NaAuPbSe2 (P2/c)

The starting structure is a calculated one from the Alexandria database (agm004995185).

How was it computed?
We optimised the atoms and lattice with plane-wave r2SCAN in our DFT code, keeping the symmetry. We then ran the hybrid HSE06 (VASP) and the hybrid DSH+SOC (our DFT code) on the result. For comparison we relaxed it with PBEsol (our DFT code).

Computing times, on virtual CPUs of a shared Intel Xeon server
Method | k-points | One run
r2SCAN (our DFT code) | 3×5×3 | 82 s on 1 CPU
PBEsol (our DFT code) | 3×5×3 | 42 s on 1 CPU
revTPSS (VASP) | 3×5×3 | not given
OFR2 (VASP) | 3×5×3 | not given
HSE06 (VASP) | 2×3×2 | not given
DSH+SOC (our DFT code) | 2×3×2 | 4.3 min on 4 CPUs
One run is the wall time to compute the 10-atom cell from scratch, at fixed geometry with those k-points, plus any analysis of its bands, orbitals and charges, which differs between methods. One run of DSH+SOC (our DFT code) leaves out the run for its permittivity.

DSH is the doubly screened hybrid on PBE, with full exact exchange at short range, a share 1/ε∞ at long range, and a range that follows from the valence electrons' density. By the cell's electronic permittivity in r2SCAN, 1/ε∞ is 13.0%.

Where are the atoms?
{"space_group": "P2/c (No. 13)", "abc_angstrom": [7.325, 4.898, 7.859], "angles": [90, 101.3, 90], "sites": [["Na", "2e", 0, 0.5107, 0.25], ["Se", "4g", 0.2802, 0.7245, 0.0471], ["Au", "2a", 0, 0, 0], ["Pb", "2f", 0.5, 0.1523, 0.25]]}

Pb has 6 Se at 2.92 to 3.46 Å.

What does the calculation predict?
Property | Method and value
Band gap (eV) | r2SCAN gives 1.10, HSE06 gives 1.43, PBEsol gives 0.57, DSH+SOC gives 1.38
Formation energy (eV/atom) | r2SCAN gives −0.692, PBEsol gives −0.526
Volume per atom (Å³) | r2SCAN gives 27.65, PBEsol gives 26.73
Mean static permittivity | r2SCAN gives 17.4, PBEsol gives 19.2
Bulk modulus (GPa) | PBEsol gives 29
Harmonic-mean electron mass (m_e) | r2SCAN gives 0.316, PBEsol gives 0.271
Harmonic-mean hole mass (m_e) | r2SCAN gives 0.50, PBEsol gives 0.46
Mean electronic permittivity | r2SCAN gives 7.67, PBEsol gives 9.32
Shear modulus (GPa) | PBEsol gives 12
Debye temperature from elasticity (K) | PBEsol gives 141
Highest TO phonon at Γ (cm⁻¹) | r2SCAN gives 237, PBEsol gives 238

In r2SCAN the gap is indirect; the valence edge is mainly Se p; the conduction edge is mainly Pb p.

What is known of its stability?
At 0 K, r2SCAN finds no imaginary vibration at the zone centre.